Relaxed structures: Zr4C3N

In Zr4C3N, every Zr atom was replaced by Ti, Cr, Nb or Hf. Each began in the structure of Zr4C3N, and the atoms and the lattice relaxed within its symmetry.

Ti4C3N (Pm-3m), held on the lattice of Zr4C3N, relaxed in PBEsol:
{"group": "Pm-3m", "cell": {"a": 4.641}, "sites": [["C", "3d", 0, 0, 0.5], ["N", "1b", 0.5, 0.5, 0.5], ["Ti", "1a", 0, 0, 0], ["Ti", "3c", 0, 0.5, 0.5]]}
